Relaxed structures: SrMgCoGa2

In SrMgCoGa2, the spins of the Co atoms were started parallel, alternating in sign from one plane of Co to the next, or absent. The atoms, the lattice and the sizes of the moments relaxed in each state.

SrMgCoGa2 (P4/mmm), spins ferromagnetic, unstable to distortion according to a learned potential, relaxed in PBEsol (VASP):
{"group": "P4/mmm", "cell": {"a": 4.602, "c": 4.768}, "sites": [["Co", "1d", 0.5, 0.5, 0.5], ["Ga", "2e", 0, 0.5, 0.5], ["Mg", "1c", 0.5, 0.5, 0], ["Sr", "1a", 0, 0, 0]]}

SrMgCoGa2 (P4/mmm), spins alternating (001) planes, relaxed in PBEsol (VASP):
{"group": "P4/mmm", "cell": {"a": 4.602, "c": 4.766}, "sites": [["Co", "1d", 0.5, 0.5, 0.5], ["Ga", "2e", 0, 0.5, 0.5], ["Mg", "1c", 0.5, 0.5, 0], ["Sr", "1a", 0, 0, 0]]}

SrMgCoGa2 (P4/mmm), spins alternating (100) planes, relaxed in PBEsol (VASP):
{"group": "P4/mmm", "cell": {"a": 4.602, "c": 4.768}, "sites": [["Co", "1d", 0.5, 0.5, 0.5], ["Ga", "2e", 0, 0.5, 0.5], ["Mg", "1c", 0.5, 0.5, 0], ["Sr", "1a", 0, 0, 0]]}

SrMgCoGa2 (P4/mmm), spins alternating (110) planes, relaxed in PBEsol (VASP):
{"group": "P4/mmm", "cell": {"a": 4.603, "c": 4.766}, "sites": [["Co", "1d", 0.5, 0.5, 0.5], ["Ga", "2e", 0, 0.5, 0.5], ["Mg", "1c", 0.5, 0.5, 0], ["Sr", "1a", 0, 0, 0]]}

SrMgCoGa2 (P4/mmm), no spin, relaxed in PBEsol (VASP):
{"group": "P4/mmm", "cell": {"a": 4.602, "c": 4.768}, "sites": [["Co", "1d", 0.5, 0.5, 0.5], ["Ga", "2e", 0, 0.5, 0.5], ["Mg", "1c", 0.5, 0.5, 0], ["Sr", "1a", 0, 0, 0]]}
